Relaxed structures: In2GaAlO6

One point defect at a time was put into In2GaAlO6: In vacancy; Al-on-In antisite; H interstitial. The perfect cell has 30 atoms. Its lattice was held, and the atoms relaxed.

A neutral H interstitial in In2GaAlO6 (P-6m2), 30-atom cell, relaxed in PBEsol (Quantum ESPRESSO):
31
Lattice="4.9367 -2.8502 0 -4.9367 -2.8502 0 0 0 -11.9693" pbc="T T T"
Ga -0.072 -3.84 -11.958
Ga 1.564 -0.975 -11.958
O 1.603 -2.892 -11.878
O 4.75 -2.946 -11.941
O -1.713 -2.848 -11.878
H 4.099 -3.322 -10.614
O 0.008 -3.886 -9.97
O -3.372 -3.732 -9.97
O 3.454 -3.694 -9.905
In -1.621 -2.863 -9.015
In 1.637 -2.804 -9.015
In 0.067 -5.649 -8.561
O 1.803 -4.647 -7.859
O -1.724 -4.693 -7.84
O -0.001 -1.978 -7.84
O 0.021 -5.676 -6.136
Al -1.673 -4.724 -6.001
Al 1.685 -4.715 -5.997
Al -0.002 -1.919 -6.001
O -1.648 -2.843 -5.938
O 1.64 -2.838 -5.938
O 1.585 -4.773 -4.157
O 3.314 -1.935 -4.158
O -0.029 -1.844 -4.158
In -1.676 -2.893 -3.16
In 1.583 -2.837 -3.16
In -0.002 -5.689 -3.031
O 3.216 -3.832 -2.154
O -0.037 -3.791 -1.969
O 1.625 -0.969 -1.969
Ga 3.118 -3.888 -0.331
